Relaxed structures: SiSSe

In SiSSe, one Se atom in 16 was replaced by As, Te or I. All runs used one cell of 48 atoms, in which the atoms and the lattice relaxed.

SiSSe (Cmmm), relaxed in r2SCAN+D3(BJ):
{"group": "Cmmm", "cell": {"a": 8.549, "b": 9.91, "c": 3.505}, "sites": [["S", "4g", 0.1894, 0, 0], ["Se", "4j", 0, 0.2882, 0.5], ["Si", "4i", 0, 0.1397, 0]]}

SiSSe (Cmmm), relaxed in rVV10:
{"group": "Cmmm", "cell": {"a": 8.471, "b": 9.919, "c": 3.559}, "sites": [["S", "4g", 0.193, 0, 0], ["Se", "4j", 0, 0.2933, 0.5], ["Si", "4i", 0, 0.142, 0]]}

SiSSe (Cmmm), relaxed in r2SCAN+D4:
{"group": "Cmmm", "cell": {"a": 8.623, "b": 9.958, "c": 3.508}, "sites": [["S", "4g", 0.1879, 0, 0], ["Se", "4j", 0, 0.2868, 0.5], ["Si", "4i", 0, 0.1391, 0]]}

As substituting for Se in SiSSe (Cmmm), 1 in 16, spin-polarized, relaxed in r2SCAN+D3(BJ):
{"group": "Fmm2", "cell": {"a": 14.055, "b": 16.807, "c": 20.083}, "sites": [["As", "4a", 0, 0, 0.2729], ["S", "16e", 0.1245, 0.1544, 0.8746], ["S", "16e", 0.1246, 0.0964, 0.6243], ["S", "16e", 0.1255, 0.0964, 0.1249], ["S", "16e", 0.1258, 0.1528, 0.3754], ["Se", "4a", 0, 0, 0.4821], ["Se", "4a", 0, 0, 0.7665], ["Se", "4a", 0, 0, 0.983], ["Se", "8b", 0.25, 0.25, 0.0171], ["Se", "8b", 0.25, 0.25, 0.2327], ["Se", "8c", 0, 0.2457, 0.233], ["Se", "8c", 0, 0.2496, 0.5172], ["Se", "8d", 0.248, 0, 0.7666], ["Se", "8d", 0.2497, 0, 0.9825], ["Si", "8d", 0.1244, 0, 0.6933], ["Si", "8d", 0.1249, 0, 0.5554], ["Si", "8d", 0.1251, 0, 0.0562], ["Si", "8d", 0.1252, 0, 0.1947], ["Si", "16e", 0.1249, 0.2496, 0.444], ["Si", "16e", 0.1253, 0.2488, 0.3061]]}

As substituting for Se in SiSSe (Cmmm), 1 in 16, spin-polarized, relaxed in rVV10:
{"group": "Fmm2", "cell": {"a": 14.27, "b": 16.611, "c": 20.146}, "sites": [["As", "4a", 0, 0, 0.2757], ["S", "16e", 0.1243, 0.153, 0.8745], ["S", "16e", 0.1247, 0.0984, 0.6243], ["S", "16e", 0.1255, 0.0983, 0.1248], ["S", "16e", 0.126, 0.1502, 0.3755], ["Se", "4a", 0, 0, 0.4798], ["Se", "4a", 0, 0, 0.7686], ["Se", "4a", 0, 0, 0.9806], ["Se", "8b", 0.25, 0.25, 0.0194], ["Se", "8b", 0.25, 0.25, 0.2304], ["Se", "8c", 0, 0.2438, 0.2308], ["Se", "8c", 0, 0.2494, 0.5195], ["Se", "8d", 0.2481, 0, 0.7687], ["Se", "8d", 0.2497, 0, 0.9801], ["Si", "8d", 0.1244, 0, 0.196], ["Si", "8d", 0.1246, 0, 0.6943], ["Si", "8d", 0.125, 0, 0.5543], ["Si", "8d", 0.1251, 0, 0.0552], ["Si", "16e", 0.1249, 0.2492, 0.4451], ["Si", "16e", 0.1255, 0.2482, 0.3052]]}

As substituting for Se in SiSSe (Cmmm), 1 in 16, spin-polarized, relaxed in r2SCAN+D4:
{"group": "Fmm2", "cell": {"a": 14.067, "b": 16.993, "c": 20.137}, "sites": [["As", "4a", 0, 0, 0.2725], ["S", "16e", 0.1245, 0.1556, 0.8746], ["S", "16e", 0.1246, 0.0953, 0.6243], ["S", "16e", 0.1255, 0.0954, 0.125], ["S", "16e", 0.1258, 0.1537, 0.3753], ["Se", "4a", 0, 0, 0.4825], ["Se", "4a", 0, 0, 0.7661], ["Se", "4a", 0, 0, 0.9835], ["Se", "8b", 0.25, 0.25, 0.0167], ["Se", "8b", 0.25, 0.25, 0.2331], ["Se", "8c", 0, 0.2457, 0.2334], ["Se", "8c", 0, 0.2494, 0.5168], ["Se", "8d", 0.2479, 0, 0.7662], ["Se", "8d", 0.2497, 0, 0.9829], ["Si", "8d", 0.1244, 0, 0.6931], ["Si", "8d", 0.1249, 0, 0.5556], ["Si", "8d", 0.1251, 0, 0.0565], ["Si", "8d", 0.1252, 0, 0.1946], ["Si", "16e", 0.1249, 0.2495, 0.4438], ["Si", "16e", 0.1253, 0.2488, 0.3063]]}

Te substituting for Se in SiSSe (Cmmm), 1 in 16, relaxed in r2SCAN+D3(BJ):
{"group": "Fmm2", "cell": {"a": 14.087, "b": 17.114, "c": 19.96}, "sites": [["S", "16e", 0.1242, 0.0947, 0.6233], ["S", "16e", 0.125, 0.1541, 0.8754], ["S", "16e", 0.1254, 0.1568, 0.3759], ["S", "16e", 0.1262, 0.0947, 0.1244], ["Se", "4a", 0, 0, 0.4802], ["Se", "4a", 0, 0, 0.7667], ["Se", "4a", 0, 0, 0.982], ["Se", "8b", 0.25, 0.25, 0.0188], ["Se", "8b", 0.25, 0.25, 0.2326], ["Se", "8c", 0, 0.2484, 0.0185], ["Se", "8c", 0, 0.2488, 0.7327], ["Se", "8d", 0.2452, 0, 0.7667], ["Se", "8d", 0.2498, 0, 0.9809], ["Si", "8d", 0.1228, 0, 0.6926], ["Si", "8d", 0.1249, 0, 0.554], ["Si", "8d", 0.1254, 0, 0.0552], ["Si", "8d", 0.1299, 0, 0.194], ["Si", "16e", 0.125, 0.2489, 0.8062], ["Si", "16e", 0.1252, 0.2485, 0.9451], ["Te", "4a", 0, 0, 0.2785]]}

Te substituting for Se in SiSSe (Cmmm), 1 in 16, relaxed in r2SCAN+D4:
{"group": "Fmm2", "cell": {"a": 14.099, "b": 17.273, "c": 20.033}, "sites": [["S", "16e", 0.124, 0.0939, 0.6231], ["S", "16e", 0.1251, 0.155, 0.8755], ["S", "16e", 0.1253, 0.1576, 0.3759], ["S", "16e", 0.1257, 0.0938, 0.1245], ["Se", "4a", 0, 0, 0.4804], ["Se", "4a", 0, 0, 0.7658], ["Se", "4a", 0, 0, 0.9823], ["Se", "8b", 0.25, 0.25, 0.0182], ["Se", "8b", 0.25, 0.25, 0.2332], ["Se", "8c", 0, 0.2484, 0.0179], ["Se", "8c", 0, 0.2489, 0.7332], ["Se", "8d", 0.2453, 0, 0.7665], ["Se", "8d", 0.2498, 0, 0.9816], ["Si", "8d", 0.1231, 0, 0.6922], ["Si", "8d", 0.1245, 0, 0.5541], ["Si", "8d", 0.1251, 0, 0.0554], ["Si", "8d", 0.13, 0, 0.1939], ["Si", "16e", 0.125, 0.2489, 0.8065], ["Si", "16e", 0.1252, 0.2485, 0.9448], ["Te", "4a", 0, 0, 0.2781]]}

I substituting for Se in SiSSe (Cmmm), 1 in 16, relaxed in r2SCAN+D3(BJ):
{"group": "Fmm2", "cell": {"a": 14.296, "b": 17.04, "c": 19.824}, "sites": [["I", "4a", 0, 0, 0.2732], ["S", "16e", 0.1236, 0.0951, 0.6239], ["S", "16e", 0.1246, 0.1542, 0.8756], ["S", "16e", 0.1258, 0.1558, 0.3757], ["S", "16e", 0.127, 0.0951, 0.1249], ["Se", "4a", 0, 0, 0.4807], ["Se", "4a", 0, 0, 0.768], ["Se", "4a", 0, 0, 0.9826], ["Se", "8b", 0.25, 0.25, 0.0189], ["Se", "8b", 0.25, 0.25, 0.2322], ["Se", "8c", 0, 0.2495, 0.0187], ["Se", "8c", 0, 0.2499, 0.7324], ["Se", "8d", 0.2417, 0, 0.7683], ["Se", "8d", 0.2495, 0, 0.4815], ["Si", "8d", 0.12, 0, 0.6933], ["Si", "8d", 0.1244, 0, 0.5538], ["Si", "8d", 0.1256, 0, 0.054], ["Si", "8d", 0.1431, 0, 0.192], ["Si", "16e", 0.1251, 0.2492, 0.8056], ["Si", "16e", 0.1251, 0.2491, 0.9457]]}

I substituting for Se in SiSSe (Cmmm), 1 in 16, relaxed in rVV10:
{"group": "Fmm2", "cell": {"a": 14.51, "b": 16.9, "c": 19.792}, "sites": [["I", "4a", 0, 0, 0.2772], ["S", "16e", 0.1238, 0.0969, 0.624], ["S", "16e", 0.1245, 0.1525, 0.8755], ["S", "16e", 0.1262, 0.097, 0.1245], ["S", "16e", 0.1262, 0.1545, 0.3758], ["Se", "4a", 0, 0, 0.478], ["Se", "4a", 0, 0, 0.7714], ["Se", "4a", 0, 0, 0.9788], ["Se", "8b", 0.25, 0.25, 0.0221], ["Se", "8b", 0.25, 0.25, 0.2293], ["Se", "8c", 0, 0.2495, 0.022], ["Se", "8c", 0, 0.2498, 0.2293], ["Se", "8d", 0.2429, 0, 0.7712], ["Se", "8d", 0.2496, 0, 0.4786], ["Si", "8d", 0.1203, 0, 0.6948], ["Si", "8d", 0.1244, 0, 0.5527], ["Si", "8d", 0.125, 0, 0.0522], ["Si", "8d", 0.142, 0, 0.1927], ["Si", "16e", 0.125, 0.2491, 0.8041], ["Si", "16e", 0.1251, 0.2489, 0.9472]]}

I substituting for Se in SiSSe (Cmmm), 1 in 16, relaxed in r2SCAN+D4:
{"group": "Fmm2", "cell": {"a": 14.311, "b": 17.205, "c": 19.896}, "sites": [["I", "4a", 0, 0, 0.2728], ["S", "16e", 0.1235, 0.0942, 0.6238], ["S", "16e", 0.1247, 0.1551, 0.8756], ["S", "16e", 0.1257, 0.1566, 0.3757], ["S", "16e", 0.127, 0.0942, 0.1249], ["Se", "4a", 0, 0, 0.4812], ["Se", "4a", 0, 0, 0.7672], ["Se", "4a", 0, 0, 0.9832], ["Se", "8b", 0.25, 0.25, 0.0184], ["Se", "8b", 0.25, 0.25, 0.2327], ["Se", "8c", 0, 0.2495, 0.0184], ["Se", "8c", 0, 0.2499, 0.7329], ["Se", "8d", 0.2415, 0, 0.7678], ["Se", "8d", 0.2496, 0, 0.4821], ["Si", "8d", 0.1201, 0, 0.693], ["Si", "8d", 0.1243, 0, 0.5539], ["Si", "8d", 0.1255, 0, 0.0543], ["Si", "8d", 0.1432, 0, 0.1918], ["Si", "16e", 0.1251, 0.2492, 0.9454], ["Si", "16e", 0.1251, 0.2492, 0.8059]]}
